Relaxed structures: Ga4Al3N7

One point defect at a time was put into Ga4Al3N7: N vacancy (site 5 of 7); Ga vacancy (site 4 of 4); Al-on-Ga antisite (site 4 of 4). The perfect cell has 28 atoms. Its lattice was held, and the atoms relaxed.

Ga4Al3N7 (Cm), relaxed in r2SCAN+D3(BJ):
{"group": "Cm", "cell": {"a": 13.635, "b": 3.134, "c": 7.67, "beta": 111.92}, "sites": [["Al", "2a", 0.0009, 0, 0.0005], ["Al", "2a", 0.2134, 0.5, 0.1426], ["Al", "2a", 0.357, 0.5, 0.5713], ["Ga", "2a", 0.0706, 0.5, 0.7167], ["Ga", "2a", 0.1438, 0, 0.4263], ["Ga", "2a", 0.2873, 0, 0.8575], ["Ga", "2a", 0.4269, 0, 0.2852], ["N", "2a", 0.0714, 0.5, 0.4651], ["N", "2a", 0.1428, 0, 0.1709], ["N", "2a", 0.2151, 0.5, 0.8985], ["N", "2a", 0.289, 0, 0.6051], ["N", "2a", 0.3527, 0.5, 0.3226], ["N", "2a", 0.4331, 0, 0.0361], ["N", "2a", 0.4959, 0.5, 0.7515]]}

A neutral N vacancy (site 5 of 7) in Ga4Al3N7 (Cm), 28-atom cell, relaxed in r2SCAN:
27
Lattice="0 -6.2857 0 6.8405 -1.5714 0.0013 -2.8788 3.1428 7.1399" pbc="T T T"
N 5.831 -6.284 0.277
N 5.829 -3.143 0.254
Al 2.524 -4.715 1.012
Al 2.485 -1.569 1.001
N 1.466 -3.148 1.209
N 1.465 0.006 1.213
Ga 5.021 -3.146 2.024
Ga 5.024 -6.281 2.051
N 3.9 -4.714 2.308
N 3.887 -1.571 2.269
Ga 0.737 -3.144 3.048
Ga 0.74 0.002 3.05
N -0.362 -1.569 3.308
N -0.36 -4.716 3.36
Al 3.24 -4.714 4.082
Al 3.232 -1.573 4.072
N 2.206 -3.145 4.321
N 2.212 0 4.318
Ga -1.089 -1.574 5.107
Ga -1.065 1.57 5.197
N 4.62 -4.703 5.367
N 4.617 -1.586 5.351
Ga 1.441 -3.188 6.139
Ga 1.436 0.047 6.129
N 0.364 -1.572 6.41
Al -2.869 -3.142 7.136
Al -2.867 0.001 7.127

A neutral N vacancy (site 5 of 7) in Ga4Al3N7 (Cm), 28-atom cell, relaxed in PBEsol:
27
Lattice="0 -6.2941 0 6.8393 -1.5735 0.005 -2.8745 3.147 7.1426" pbc="T T T"
N 5.824 -6.293 0.28
N 5.823 -3.146 0.257
Al 2.524 -4.721 1.015
Al 2.491 -1.572 0.991
N 1.467 -3.152 1.211
N 1.466 0.005 1.216
Ga 5.021 -3.15 2.03
Ga 5.024 -6.29 2.057
N 3.904 -4.72 2.312
N 3.89 -1.573 2.272
Ga 0.739 -3.147 3.048
Ga 0.743 0.001 3.051
N -0.36 -1.571 3.308
N -0.356 -4.722 3.36
Al 3.241 -4.72 4.088
Al 3.233 -1.575 4.076
N 2.204 -3.15 4.328
N 2.21 0.001 4.325
Ga -1.085 -1.576 5.109
Ga -1.058 1.572 5.197
N 4.628 -4.711 5.372
N 4.625 -1.586 5.356
Ga 1.44 -3.193 6.144
Ga 1.434 0.048 6.135
N 0.367 -1.574 6.411
Al -2.865 -3.147 7.139
Al -2.864 0.001 7.129

A neutral N vacancy (site 5 of 7) in Ga4Al3N7 (Cm), 28-atom cell, relaxed in r2SCAN+D3(BJ):
27
Lattice="0 -6.2682 0 6.8173 -1.567 0.0034 -2.8669 3.1341 7.1141" pbc="T T T"
N 5.81 -6.267 0.278
N 5.808 -3.133 0.254
Al 2.515 -4.702 1.01
Al 2.48 -1.565 0.988
N 1.461 -3.138 1.203
N 1.461 0.006 1.208
Ga 5.007 -6.264 2.048
Ga 5.003 -3.137 2.019
N 3.887 -4.7 2.301
N 3.873 -1.567 2.261
Ga 0.736 -3.135 3.036
Ga 0.739 0.001 3.038
N -0.36 -1.565 3.295
N -0.357 -4.702 3.35
Al 3.231 -4.701 4.07
Al 3.222 -1.568 4.058
N 2.2 -3.137 4.308
N 2.205 0.001 4.305
Ga -1.084 -1.57 5.089
Ga -1.054 1.565 5.184
N 4.608 -4.692 5.349
N 4.604 -1.581 5.333
Ga 1.436 -3.182 6.119
Ga 1.43 0.05 6.108
N 0.366 -1.567 6.387
Al -2.857 -3.133 7.11
Al -2.857 0.001 7.1

A neutral Ga vacancy (site 4 of 4) in Ga4Al3N7 (Cm), 28-atom cell, spin-polarized, relaxed in r2SCAN:
27
Lattice="0 -6.2857 0 6.8405 -1.5714 0.0013 -2.8788 3.1428 7.1399" pbc="T T T"
Al 0.017 -3.136 0.019
Al 0.008 -0.006 0.023
N 5.815 -6.281 0.277
N 5.827 -3.148 0.272
Al 2.504 -4.714 1.01
Al 2.484 -1.574 1.025
N 1.464 -3.143 1.224
N 1.464 -0.001 1.224
Ga 4.975 -6.286 2.043
Ga 5.013 -3.143 2.039
N 3.883 -4.709 2.299
N 3.886 -1.578 2.303
N -0.307 -4.717 3.145
Ga 0.737 -3.126 3.051
Ga 0.745 -0.019 3.056
N -0.363 -1.571 3.316
Al 3.23 -4.719 4.066
Al 3.242 -1.565 4.07
N 2.2 -3.137 4.309
N 2.213 -0.004 4.316
Ga -1.063 -1.57 5.112
N 4.527 -4.575 5.39
N 4.539 -1.702 5.39
Ga 1.475 -3.125 6.105
Ga 1.479 -0.02 6.111
N 0.367 -1.571 6.415
N 0.517 1.57 6.541

A neutral Ga vacancy (site 4 of 4) in Ga4Al3N7 (Cm), 28-atom cell, spin-polarized, relaxed in PBEsol:
27
Lattice="0 -6.2941 0 6.8393 -1.5735 0.005 -2.8745 3.147 7.1426" pbc="T T T"
Al 0.016 -3.141 0.019
Al 0.008 -0.006 0.023
N 5.812 -6.288 0.278
N 5.825 -3.152 0.275
Al 2.506 -4.72 1.011
Al 2.489 -1.574 1.02
N 1.466 -3.147 1.227
N 1.465 -0.001 1.228
Ga 5.016 -3.147 2.044
Ga 4.985 -6.294 2.056
N 3.89 -4.715 2.3
N 3.894 -1.579 2.304
Ga 0.732 -3.137 3.052
Ga 0.742 -0.011 3.061
N -0.307 -4.723 3.161
N -0.358 -1.573 3.317
Al 3.233 -4.725 4.069
Al 3.241 -1.567 4.073
N 2.2 -3.142 4.314
N 2.214 -0.004 4.32
Ga -1.061 -1.575 5.114
N 4.531 -4.579 5.396
N 4.541 -1.711 5.394
Ga 1.47 -3.137 6.111
Ga 1.476 -0.012 6.116
N 0.372 -1.573 6.414
N 0.512 1.572 6.533

A neutral Ga vacancy (site 4 of 4) in Ga4Al3N7 (Cm), 28-atom cell, spin-polarized, relaxed in r2SCAN+D3(BJ):
27
Lattice="0 -6.2682 0 6.8173 -1.567 0.0034 -2.8669 3.1341 7.1141" pbc="T T T"
Al 0.017 -3.126 0.018
Al 0.008 -0.008 0.022
N 5.797 -6.264 0.276
N 5.806 -3.139 0.271
Al 2.495 -4.701 1.008
Al 2.473 -1.569 1.02
N 1.457 -3.136 1.222
N 1.458 -0.001 1.222
Ga 4.96 -6.269 2.039
Ga 4.997 -3.135 2.033
N 3.871 -4.696 2.291
N 3.873 -1.573 2.292
Ga 0.735 -3.119 3.044
Ga 0.741 -0.017 3.049
N -0.311 -4.704 3.15
N -0.361 -1.567 3.303
Al 3.223 -4.708 4.052
Al 3.236 -1.559 4.055
N 2.199 -3.129 4.296
N 2.208 -0.004 4.301
Ga -1.056 -1.565 5.094
N 4.521 -4.569 5.371
N 4.533 -1.689 5.37
Ga 1.471 -3.118 6.085
Ga 1.473 -0.018 6.089
N 0.369 -1.567 6.393
N 0.506 1.566 6.508

A neutral Al-on-Ga antisite (site 4 of 4) in Ga4Al3N7 (Cm), 28-atom cell, relaxed in r2SCAN:
28
Lattice="0 -6.2857 0 6.8405 -1.5714 0.0013 -2.8788 3.1428 7.1399" pbc="T T T"
N 5.824 -6.288 0.254
N 5.815 -3.141 0.253
Al 2.508 -4.715 1.022
Al 2.504 -1.571 1.012
N 1.455 -3.145 1.226
N 1.456 0.002 1.227
Ga 5.028 -6.286 2.042
Ga 5.021 -3.143 2.034
N 3.9 -4.715 2.305
N 3.896 -1.571 2.298
Ga 0.74 -3.149 3.053
Ga 0.735 0.006 3.05
N -0.361 -1.572 3.321
N -0.378 -4.714 3.366
Al 3.251 -4.719 4.085
Al 3.248 -1.567 4.081
N 2.223 -3.144 4.327
N 2.212 0.001 4.323
Ga -1.099 -1.572 5.117
Al -1.097 1.572 5.115
N 4.652 -4.752 5.361
N 4.65 -1.534 5.359
Ga 1.454 -3.149 6.123
Ga 1.45 0.006 6.121
N 0.354 -1.572 6.419
N 0.313 1.572 6.385
Al -2.864 -3.147 7.135
Al -2.867 0.004 7.134

A neutral Al-on-Ga antisite (site 4 of 4) in Ga4Al3N7 (Cm), 28-atom cell, relaxed in PBEsol:
28
Lattice="0 -6.2941 0 6.8393 -1.5735 0.005 -2.8745 3.147 7.1426" pbc="T T T"
N 5.819 -6.296 0.257
N 5.812 -3.145 0.256
Al 2.508 -4.721 1.024
Al 2.505 -1.573 1.015
N 1.455 -3.149 1.23
N 1.456 0.002 1.23
Ga 5.029 -6.294 2.047
Ga 5.022 -3.147 2.039
N 3.903 -4.721 2.307
N 3.9 -1.573 2.301
Ga 0.741 -3.152 3.055
Ga 0.736 0.005 3.053
N -0.359 -1.574 3.322
N -0.375 -4.72 3.364
Al 3.252 -4.725 4.089
Al 3.249 -1.569 4.086
N 2.222 -3.148 4.331
N 2.212 0.001 4.327
Ga -1.095 -1.574 5.119
Al -1.093 1.574 5.117
N 4.655 -4.756 5.367
N 4.654 -1.538 5.365
Ga 1.457 -3.153 6.128
Ga 1.453 0.006 6.125
N 0.357 -1.574 6.42
N 0.32 1.574 6.388
Al -2.861 -3.151 7.139
Al -2.864 0.004 7.137

A neutral Al-on-Ga antisite (site 4 of 4) in Ga4Al3N7 (Cm), 28-atom cell, relaxed in r2SCAN+D3(BJ):
28
Lattice="0 -6.2682 0 6.8173 -1.567 0.0034 -2.8669 3.1341 7.1141" pbc="T T T"
N 5.804 -6.27 0.255
N 5.796 -3.132 0.254
Al 2.499 -4.701 1.02
Al 2.496 -1.567 1.01
N 1.451 -3.136 1.222
N 1.452 0.002 1.222
Ga 5.012 -6.268 2.037
Ga 5.004 -3.134 2.029
N 3.887 -4.702 2.298
N 3.884 -1.566 2.291
Ga 0.738 -3.14 3.042
Ga 0.734 0.006 3.04
N -0.359 -1.568 3.309
N -0.376 -4.7 3.354
Al 3.241 -4.705 4.071
Al 3.238 -1.563 4.068
N 2.217 -3.135 4.312
N 2.206 0.001 4.308
Ga -1.094 -1.567 5.099
Al -1.092 1.567 5.097
N 4.638 -4.738 5.344
N 4.636 -1.53 5.342
Ga 1.451 -3.14 6.103
Ga 1.447 0.006 6.1
N 0.355 -1.568 6.397
N 0.314 1.568 6.363
Al -2.852 -3.138 7.11
Al -2.855 0.004 7.108
